SrCa3Cu (Pm-3m)

This crystal was built from SrCa3Pt (Pm-3m) by replacing Pt by Cu.

The geometry is from r2SCAN (our DFT code, 500 eV cutoff) under symmetry constraints. Values from PBEsol (our DFT code) follow a separate relaxation.

Computing times, on virtual CPUs of a shared AMD EPYC server
Method | k-points | One run
r2SCAN (our DFT code) | 6×6×6 | 21 s on 1 CPU
PBEsol (our DFT code) | 6×6×6 | 20 s on 1 CPU
r2SCAN+rVV10 (VASP) | 6×6×6 | not given
HSE06 (our DFT code) | 5×5×5 | 41 s on 2 CPUs
One run is the wall time to compute the 5-atom cell from scratch, at fixed geometry with those k-points, plus any analysis of its bands, orbitals and charges, which differs between methods.

The plasma energy is the unscreened one, from the bands' slopes on the Fermi surface, which was sampled on a fine grid of its own, and not on the k-mesh. It is not the plasmon's energy, which is shifted by transitions between bands. Among metals that have been measured, Drude fits to optical data mostly come within 10% of such values for simple and noble metals. They are up to about 40% lower for transition metals and their compounds, and lower still for strongly correlated ones. The resistivity is only the part that phonons cause in a perfect, ordered crystal, by the Boltzmann equation with harmonic phonons and no thermal expansion. In tests, half of 74 compounds measured 1.1 to 2 times r2SCAN's value, or 1.2 to 2.1 times PBEsol's, in part from their defects. A quarter measured more, carbides often several times as much, and a few about a third less than was computed.

data_SrCa3Cu
_symmetry_space_group_name_H-M 'Pm-3m'
_symmetry_Int_Tables_number 221
_cell_length_a 5.781
_cell_length_b 5.781
_cell_length_c 5.781
_cell_angle_alpha 90
_cell_angle_beta 90
_cell_angle_gamma 90
loop_
_atom_site_label
_atom_site_fract_x
_atom_site_fract_y
_atom_site_fract_z
Ca1 0 0.5 0.5
Sr1 0 0 0
Cu1 0.5 0.5 0.5

At 0 K, r2SCAN finds no imaginary vibration in a supercell of 40 atoms.

Formation energy (eV/atom): r2SCAN gives 0.000, PBEsol gives 0.006
Volume per atom (Å³): r2SCAN gives 38.64, PBEsol gives 36.75
Resistivity from phonons at 300 K (mean over directions), in μΩ cm: r2SCAN gives 20.1, PBEsol gives 17.4
Drude plasma energy (mean over directions), in eV: r2SCAN gives 3.32, PBEsol gives 2.99

It has no band gap in r2SCAN. It has none in HSE06 either.